Relaxed structures: Pb4Sn3S7

In Pb4Sn3S7, every Pb atom was replaced by Mg or Cd. Each began in the structure of Pb4Sn3S7, and the atoms and the lattice relaxed within its symmetry.

Pb4Sn3S7 (Imm2), relaxed in LDA (CP2K):
{"group": "Imm2", "cell": {"a": 4.073, "b": 5.764, "c": 28.521}, "sites": [["Pb", "2a", 0, 0, 0.0001], ["Pb", "2a", 0, 0, 0.4274], ["Pb", "2a", 0, 0, 0.5716], ["Pb", "2a", 0, 0, 0.7151], ["S", "2b", 0, 0.5, 0.1434], ["S", "2b", 0, 0.5, 0.2879], ["S", "2b", 0, 0.5, 0.4273], ["S", "2b", 0, 0.5, 0.5737], ["S", "2b", 0, 0.5, 0.7142], ["S", "2b", 0, 0.5, 0.8543], ["S", "2b", 0, 0.5, 0.9992], ["Sn", "2a", 0, 0, 0.1437], ["Sn", "2a", 0, 0, 0.2852], ["Sn", "2a", 0, 0, 0.8568]]}

Mg4Sn3S7 (Imm2), unstable to distortion according to a learned potential, relaxed in PBEsol (our DFT code):
{"group": "Imm2", "cell": {"a": 3.795, "b": 5.518, "c": 27.319}, "sites": [["Mg", "2a", 0, 0, 0.0003], ["Mg", "2a", 0, 0, 0.436], ["Mg", "2a", 0, 0, 0.5684], ["Mg", "2a", 0, 0, 0.7098], ["S", "2b", 0, 0.5, 0.0032], ["S", "2b", 0, 0.5, 0.1384], ["S", "2b", 0, 0.5, 0.2731], ["S", "2b", 0, 0.5, 0.4357], ["S", "2b", 0, 0.5, 0.5634], ["S", "2b", 0, 0.5, 0.7135], ["S", "2b", 0, 0.5, 0.8729], ["Sn", "2a", 0, 0, 0.139], ["Sn", "2a", 0, 0, 0.2858], ["Sn", "2a", 0, 0, 0.8606]]}

Cd4Sn3S7 (Imm2), unstable to distortion according to a learned potential, relaxed in PBEsol (our DFT code):
{"group": "Imm2", "cell": {"a": 3.901, "b": 5.603, "c": 27.373}, "sites": [["Cd", "2a", 0, 0, 0.0002], ["Cd", "2a", 0, 0, 0.433], ["Cd", "2a", 0, 0, 0.5696], ["Cd", "2a", 0, 0, 0.7115], ["S", "2b", 0, 0.5, 0.001], ["S", "2b", 0, 0.5, 0.1413], ["S", "2b", 0, 0.5, 0.2801], ["S", "2b", 0, 0.5, 0.4328], ["S", "2b", 0, 0.5, 0.5664], ["S", "2b", 0, 0.5, 0.7137], ["S", "2b", 0, 0.5, 0.8647], ["Sn", "2a", 0, 0, 0.1403], ["Sn", "2a", 0, 0, 0.2856], ["Sn", "2a", 0, 0, 0.8597]]}

Cd4Sn3S7 (Imm2), unstable to distortion according to a learned potential, relaxed in LDA (CP2K):
{"group": "Imm2", "cell": {"a": 3.893, "b": 5.558, "c": 27.189}, "sites": [["Cd", "2a", 0, 0, 0.0002], ["Cd", "2a", 0, 0, 0.4325], ["Cd", "2a", 0, 0, 0.5698], ["Cd", "2a", 0, 0, 0.7117], ["S", "2b", 0, 0.5, 0.0006], ["S", "2b", 0, 0.5, 0.1417], ["S", "2b", 0, 0.5, 0.2815], ["S", "2b", 0, 0.5, 0.4324], ["S", "2b", 0, 0.5, 0.5671], ["S", "2b", 0, 0.5, 0.7137], ["S", "2b", 0, 0.5, 0.8632], ["Sn", "2a", 0, 0, 0.1406], ["Sn", "2a", 0, 0, 0.2855], ["Sn", "2a", 0, 0, 0.8595]]}

Cd4Sn3S7 (Imm2), held on the lattice of Pb4Sn3S7, relaxed in r2SCAN (our DFT code):
{"group": "Imm2", "cell": {"a": 4.174, "b": 5.911, "c": 29.258}, "sites": [["Cd", "2a", 0, 0, 0.0066], ["Cd", "2a", 0, 0, 0.4349], ["Cd", "2a", 0, 0, 0.5694], ["Cd", "2a", 0, 0, 0.7098], ["S", "2b", 0, 0.5, 0.0063], ["S", "2b", 0, 0.5, 0.1338], ["S", "2b", 0, 0.5, 0.2633], ["S", "2b", 0, 0.5, 0.4374], ["S", "2b", 0, 0.5, 0.567], ["S", "2b", 0, 0.5, 0.7099], ["S", "2b", 0, 0.5, 0.8802], ["Sn", "2a", 0, 0, 0.135], ["Sn", "2a", 0, 0, 0.2714], ["Sn", "2a", 0, 0, 0.8747]]}

Cd4Sn3S7 (Imm2), held on the lattice of Pb4Sn3S7, relaxed in PBEsol (our DFT code):
{"group": "Imm2", "cell": {"a": 4.122, "b": 5.836, "c": 28.885}, "sites": [["Cd", "2a", 0, 0, 0.0052], ["Cd", "2a", 0, 0, 0.4335], ["Cd", "2a", 0, 0, 0.5693], ["Cd", "2a", 0, 0, 0.7114], ["S", "2b", 0, 0.5, 0.0047], ["S", "2b", 0, 0.5, 0.1356], ["S", "2b", 0, 0.5, 0.2678], ["S", "2b", 0, 0.5, 0.436], ["S", "2b", 0, 0.5, 0.5665], ["S", "2b", 0, 0.5, 0.7111], ["S", "2b", 0, 0.5, 0.8759], ["Sn", "2a", 0, 0, 0.1368], ["Sn", "2a", 0, 0, 0.2755], ["Sn", "2a", 0, 0, 0.8709]]}
